Computed properties of Mn5Ga3 (P63/mcm)

This crystal was built from Mn5Si3 (P63/mcm) by replacing Si by Ga.

Method
We optimised the atoms and lattice with plane-wave PBE in GPAW, keeping the symmetry. For comparison we relaxed it with the machine-learned potential PET-OMat-S.

Computing times, on virtual CPUs of a shared server
Method | k-points | One run
PBE (GPAW) | 5×5×7 | 2.4 min on 8 CPUs
PET-OMat-S | n/a | under 1 s on 1 CPU
One run is the wall time to compute the 16-atom cell from scratch, at fixed geometry with those k-points, plus any analysis of its bands, orbitals and charges, which differs between methods.

The density of states is a broadened average over interpolated bands, and can be 20% or more from the value at the Fermi level itself. The formation energy's elemental references include antiferromagnetic fcc Mn. Bulk Mn5Ga3 was computed with parallel spins. At its relaxed geometry under PBE, one antiparallel start ends about 55 meV per magnetic atom higher, and no other order was tried.

Properties
Property | Method and value
Formation energy (eV/atom) | PBE gives 0.014, PET-OMat-S gives −0.029
Spin moment per atom (μB) | PBE gives 1.71
Volume per atom (Å³) | PBE gives 13.96, PET-OMat-S gives 14.02
Bulk modulus (GPa) | PET-OMat-S gives 76
Density of states within 0.4 eV of E_F (states/eV per atom) | PBE gives 0.83

It has no band gap in PBE, and the states at the Fermi level are mainly Mn d.

Stability
At 0 K, PET-OMat-S finds no imaginary vibration in a supercell of 32 atoms.

Structure
The crystal is hexagonal (P63/mcm). Its primitive cell in fractional coordinates:
a, b, c = 7.183, 7.183, 4.998 Å; α, β, γ = 90°, 90°, 120°
Ga 0.3985 0 0.75
Ga 0.3985 0.3985 0.25
Ga 0 0.6015 0.25
Ga 0 0.3985 0.75
Ga 0.6015 0.6015 0.75
Ga 0.6015 0 0.25
Mn 0 0.7661 0.75
Mn 0 0.2339 0.25
Mn 0.7661 0.7661 0.25
Mn 0.7661 0 0.75
Mn 0.2339 0.2339 0.75
Mn 0.2339 0 0.25
Mn 0.3333 0.6667 0.5
Mn 0.6667 0.3333 0
Mn 0.6667 0.3333 0.5
Mn 0.3333 0.6667 0